Mg2Cd2HgTe5 (C2)

The starting structure is that of CdTe (F-43m), with 1/5 of the Cd replaced by Hg and 2/5 of the Cd replaced by Mg in one ordered arrangement.

Our DFT code relaxed the cell in r2SCAN, with our DFT code's soft PAW datasets, plane waves to 500 eV, Gaussian smearing of 0.02 eV. That geometry also served for the hybrid HSE06@PBE (GPAW). A copy was also relaxed with PBEsol (our DFT code) and the machine-learned potential PET-OMat-S+D3(BJ).

Computing times, on virtual CPUs of a shared Intel Xeon (Granite Rapids) server
Method | k-points | One run
r2SCAN (our DFT code) | 5×5×4 | 2.6 min on 6 CPUs
r2SCAN (GPAW) | 5×5×4 | not given
PBEsol (our DFT code) | 5×5×4 | 4.3 min on 2 CPUs
r2SCAN+D3(BJ)-ATM (our DFT code) | 5×5×4 | 2.6 min on 2 CPUs
HSE06@PBE (GPAW) | 3×3×2 | not given
PET-OMat-S+D3(BJ) | n/a | under 1 s on 1 CPU
One run is the wall time to compute the 10-atom cell from scratch, at fixed geometry with those k-points, plus any analysis of its bands, orbitals and charges, which differs between methods.

Spin-orbit coupling is left out of the properties listed below, though the crystal holds Hg and Te.

The crystal is monoclinic, C2 (No. 5), with a = 14.554 Å, b = 6.523 Å, c = 10.300 Å, β = 134.8°. Its sites are Mg 4c (0.1006, 0.599, 0.3004); Cd 4c (0.1996, 0.100, 0.1006); Te 4c (0.2017, 0.351, 0.5979), 4c (0.4019, 0.346, 0.1998), 2a (0, 0.357, 0); Hg 2b (0, 0.100, 1/2). Mg has 4 Te at 2.79 to 2.80 Å; Cd has 4 Te at 2.84 Å; Hg has 4 Te at 2.85 Å.

Band gap (eV): r2SCAN gives 1.51, HSE06@PBE gives 1.74, PBEsol gives 1.01
Formation energy (eV/atom): r2SCAN gives −0.685, PBEsol gives −0.506, PET-OMat-S+D3(BJ) gives −0.477
Volume per atom (Å³): r2SCAN gives 34.69, PBEsol gives 33.89, PET-OMat-S+D3(BJ) gives 34.05
Bulk modulus (GPa): PET-OMat-S+D3(BJ) gives 38
Harmonic-mean electron mass (m_e): r2SCAN gives 0.136
Harmonic-mean hole mass (m_e): r2SCAN gives 0.29

In r2SCAN the gap is direct; the valence edge is mainly Te p.

At 0 K, PBEsol finds no imaginary vibration at the zone centre.